Relaxed structures: In5AlSb6

The amount of Cd in In5AlSb6 was varied, by putting it in place of one In atom (site 1 of 5) in cells of 36, 24 and 12 atoms. In each cell the atoms and the lattice relaxed.

In5AlSb6 (Cm), relaxed in r2SCAN+D3(BJ) (VASP):
{"group": "Cm", "cell": {"a": 19.87, "b": 4.57, "c": 9.143, "beta": 103.31}, "sites": [["Al", "2a", 0.0002, 0, 0], ["In", "2a", 0, 0, 0.4997], ["In", "2a", 0.164, 0.5, 0.8358], ["In", "2a", 0.1661, 0.5, 0.3293], ["In", "2a", 0.3336, 0, 0.672], ["In", "2a", 0.3363, 0, 0.1632], ["Sb", "2a", 0.0792, 0, 0.7991], ["Sb", "2a", 0.0802, 0, 0.2804], ["Sb", "2a", 0.248, 0.5, 0.6264], ["Sb", "2a", 0.2519, 0.5, 0.1236], ["Sb", "2a", 0.4159, 0, 0.4593], ["Sb", "2a", 0.4245, 0, 0.9611]]}

In5AlSb6 (Cm), relaxed in PW91 (SIESTA):
{"group": "Cm", "cell": {"a": 20.256, "b": 4.659, "c": 9.326, "beta": 103.33}, "sites": [["Al", "2a", 0.0003, 0, 0], ["In", "2a", 0.164, 0.5, 0.8358], ["In", "2a", 0.1659, 0.5, 0.329], ["In", "2a", 0.3337, 0, 0.6722], ["In", "2a", 0.3364, 0, 0.1631], ["In", "2a", 0.5, 0.5, 0.4998], ["Sb", "2a", 0.0791, 0, 0.7994], ["Sb", "2a", 0.08, 0, 0.2801], ["Sb", "2a", 0.248, 0.5, 0.6263], ["Sb", "2a", 0.2519, 0.5, 0.1237], ["Sb", "2a", 0.4158, 0, 0.4592], ["Sb", "2a", 0.4248, 0, 0.9614]]}

Cd substituting for In (site 1 of 5) in In5AlSb6 (Cm), 6.67% Cd, relaxed in PBE (VASP):
36
Lattice="-2.1103 -4.6238 9.0267 -7.9816 -2.3213 -9.0476 10.1078 -6.9683 0.003" pbc="T T T"
In -1.513 -6.948 -7.567
In -5.311 -4.615 -6.081
Sb -3.677 -6.947 -5.682
In 1.047 -4.66 -4.551
In 1.062 -9.28 -4.531
Sb -7.435 -4.63 -4.161
Sb 2.676 -6.963 -4.136
In -2.675 -6.949 -2.989
In -2.68 -2.324 -2.992
Sb -1.022 -9.266 -2.535
Sb -1.024 -4.636 -2.533
In 3.668 -6.966 -1.469
In -6.425 -4.661 -1.504
Sb 5.28 -9.291 -1.092
Sb -4.803 -6.951 -1.089
Sb 5.275 -4.629 -1.111
Al 0.005 -9.293 -0.004
Al -0.004 -4.626 0.002
Sb 1.467 -11.603 0.341
Sb 1.441 -6.957 0.348
Sb 1.458 -2.314 0.345
In 6.475 -9.306 1.495
Cd -3.647 -6.954 1.48
Sb -2.023 -9.242 1.789
Sb 8.081 -6.959 1.811
Sb -2.029 -4.661 1.796
In 2.682 -11.62 2.96
In 2.674 -6.955 2.955
Sb 4.305 -9.279 3.374
Sb -5.774 -6.943 3.353
In -1.062 -4.629 4.482
Sb 0.545 -6.955 4.867
In 5.342 -9.279 6.054
Sb -3.137 -4.633 6.492
In 1.557 -6.92 7.527
Al -2.11 -4.63 9.018

Cd substituting for In (site 1 of 5) in In5AlSb6 (Cm), 6.67% Cd, relaxed in PW91 (SIESTA):
36
Lattice="-2.1202 -4.6441 9.0597 -8.0058 -2.3229 -9.0732 10.1443 -6.9937 0.0032" pbc="T T T"
In -1.513 -6.966 -7.584
In -5.328 -4.631 -6.098
Sb -3.685 -6.967 -5.694
In 1.054 -4.672 -4.562
In 1.069 -9.31 -4.542
Sb -7.46 -4.644 -4.173
Sb 2.688 -6.983 -4.148
In -2.678 -6.972 -2.99
In -2.688 -2.331 -3.001
Sb -1.021 -9.296 -2.537
Sb -1.024 -4.648 -2.539
In 3.683 -6.989 -1.47
In -6.45 -4.675 -1.503
Sb 5.299 -9.323 -1.095
Sb -4.817 -6.971 -1.087
Sb 5.298 -4.645 -1.113
Al 0.009 -9.324 0.002
Al -0.001 -4.643 0.005
Al 0.001 -0.007 -0.008
Sb 1.472 -11.643 0.345
Sb 1.461 -2.323 0.346
Sb 1.448 -6.981 0.351
In 6.498 -9.338 1.503
Cd -3.662 -6.979 1.497
Sb -2.028 -9.271 1.799
Sb 8.111 -6.984 1.817
Sb -2.037 -4.677 1.801
In 2.691 -11.661 2.972
In 2.684 -6.981 2.967
Sb 4.32 -9.313 3.387
Sb -5.799 -6.969 3.368
In -1.07 -4.651 4.5
Sb 0.549 -6.979 4.888
In 5.361 -9.314 6.077
Sb -3.151 -4.653 6.517
In 1.561 -6.95 7.562

Cd substituting for In (site 1 of 5) in In5AlSb6 (Cm), 10% Cd, relaxed in PBE (VASP):
24
Lattice="0.0048 9.2499 0.009 2.1499 -0.0076 -8.999 -10.1448 -2.3176 0.0139" pbc="T T T"
Al -7.994 -2.312 -8.974
Al 2.15 4.606 -8.985
Sb -6.524 -0.01 -8.644
Sb -6.546 4.61 -8.634
In -1.49 2.305 -7.501
Cd -1.52 6.935 -7.481
Sb 0.113 -0.035 -7.21
Sb 0.109 4.645 -7.213
In -5.322 -0.025 -6.018
In -5.327 4.633 -6.015
Sb -3.67 6.926 -5.651
Sb -3.677 2.305 -5.64
In 1.062 0.008 -4.515
In 1.046 4.612 -4.514
Sb -7.454 0.001 -4.115
Sb -7.471 4.606 -4.122
In -2.656 2.309 -2.954
In -2.705 6.935 -2.954
Sb -1.026 -0.016 -2.522
Sb -1.03 4.633 -2.517
In -6.448 -0.02 -1.451
In -6.467 4.637 -1.453
Sb -4.837 2.313 -1.099
Sb -4.835 6.926 -1.059

Cd substituting for In (site 1 of 5) in In5AlSb6 (Cm), 10% Cd, relaxed in PW91 (SIESTA):
24
Lattice="0.0063 9.2752 0.009 2.156 -0.0073 -9.0261 -10.183 -2.3256 0.0117" pbc="T T T"
Al -8.025 -2.32 -9.003
Al -8.024 2.295 -9
Sb -6.553 -0.012 -8.673
Sb -6.57 4.622 -8.663
In -1.499 2.31 -7.525
Cd -1.528 6.952 -7.501
Sb 0.111 -0.037 -7.234
Sb 0.11 4.656 -7.236
In -5.344 -0.025 -6.042
In -5.347 4.645 -6.037
Sb -3.693 2.311 -5.657
Sb -3.685 6.945 -5.666
In 1.063 0.008 -4.53
In 1.049 4.626 -4.528
Sb -7.482 -0.002 -4.13
Sb -7.498 4.618 -4.137
In -2.667 2.315 -2.964
In -2.71 6.955 -2.96
Sb -1.03 -0.015 -2.529
Sb -1.032 4.645 -2.524
In -6.474 -0.02 -1.456
In -6.491 4.649 -1.459
Sb -4.855 2.318 -1.104
Sb -4.851 6.944 -1.061

Cd substituting for In (site 1 of 5) in In5AlSb6 (Cm), 20% Cd, relaxed in PBE (VASP):
12
Lattice="0 4.5929 0 -2.1314 0 8.9539 10.2292 -2.2964 0.0249" pbc="T T T"
Al 0.013 0 0.009
Sb 1.484 2.296 0.344
Cd 6.549 0 1.516
Sb 8.195 2.296 1.788
In 2.699 2.296 2.972
Sb 4.361 0 3.327
In 9.131 2.296 4.473
Sb 0.54 2.296 4.848
In 5.367 0 6.019
Sb 7.044 2.296 6.465
In 1.59 2.296 7.494
Sb 3.213 0 7.903

Cd substituting for In (site 1 of 5) in In5AlSb6 (Cm), 20% Cd, relaxed in r2SCAN+D3(BJ) (VASP):
12
Lattice="0 4.5191 0 -2.1025 0 8.7976 10.0789 -2.2596 0.0217" pbc="T T T"
Al 0.018 0 0.009
Sb 1.469 2.26 0.336
Cd 6.449 0 1.495
Sb 8.072 2.26 1.751
In 2.658 2.26 2.92
Sb 4.291 0 3.271
In 8.99 2.26 4.392
Sb 0.527 2.26 4.76
In 5.29 0 5.914
Sb 6.936 2.26 6.347
In 1.57 2.26 7.363
Sb 3.166 0 7.76

Cd substituting for In (site 1 of 5) in In5AlSb6 (Cm), 20% Cd, relaxed in PW91 (SIESTA):
12
Lattice="0 4.6061 0 -2.1409 0 8.9736 10.2664 -2.303 0.023" pbc="T T T"
Al 0.015 0 0.009
Sb 1.488 2.303 0.344
Cd 6.569 0 1.521
Sb 8.222 2.303 1.785
In 2.709 2.303 2.975
Sb 4.374 0 3.335
In 9.163 2.303 4.479
Sb 0.542 2.303 4.856
In 5.39 0 6.035
Sb 7.071 2.303 6.478
In 1.594 2.303 7.513
Sb 3.223 0 7.918
